Monoclinic BiVSe4 from first principles

The starting structure is that of NbSe2 (R3m), with Nb replaced by equal parts of Bi and V in one ordered arrangement.

How was it computed?
GPAW relaxed the cell in PBE+D3(BJ), with GPAW's PBE PAW data sets, plane waves to 500 eV, Gaussian smearing of 0.1 eV, D3(BJ) dispersion. That geometry also served for r2SCAN+rVV10 (VASP).

Computing times, on virtual CPUs of a shared server
Method | k-points | One run
PBE+D3(BJ) (GPAW) | 10×6×10 | 5.1 min on 8 CPUs
r2SCAN+rVV10 (VASP) | 10×6×10 | not given
One run is the wall time to compute the 6-atom cell from scratch, at fixed geometry with those k-points, plus any analysis of its bands, orbitals and charges, which differs between methods.

A machine-learned potential finds that this structure, once disturbed, distorts and gains at least 24 meV per atom. The density of states is a broadened average over interpolated bands, and can be 20% or more from the value at the Fermi level itself. The spins were started parallel, and another order may lie lower. The k-mesh alone can make changes of about 3% in the density of states, so its trend here is hardly resolved.

What does the calculation predict?
Property | Method and value
Formation energy (eV/atom) | PBE+D3(BJ) gives −0.306
Spin moment per atom (μB) | PBE+D3(BJ) gives 0.04, r2SCAN+rVV10 gives 0.11
Volume per atom (Å³) | PBE+D3(BJ) gives 23.07
Density of states at E_F (states/eV per atom) | PBE+D3(BJ) gives 0.55, r2SCAN+rVV10 gives 0.49

It has no band gap in PBE+D3(BJ), and the states at the Fermi level are mainly V d and Se p.

Where are the atoms?
The crystal is monoclinic (Cm). Its primitive cell in JSON:
{"lattice_angstrom": [[0.0, 3.5507, 0.0], [-1.0076, 0.0, 6.6684], [5.8936, -1.7754, -0.3125]], "species": ["V", "Se", "Se", "Se", "Se", "Bi"], "fractional": [[0.508, 0.8487, 0.0159], [0.6461, 0.1676, 0.2922], [0.3544, 0.0576, 0.7089], [0.1361, 0.7502, 0.2722], [0.8682, 0.6685, 0.7365], [0.9941, 0.343, 0.9883]]}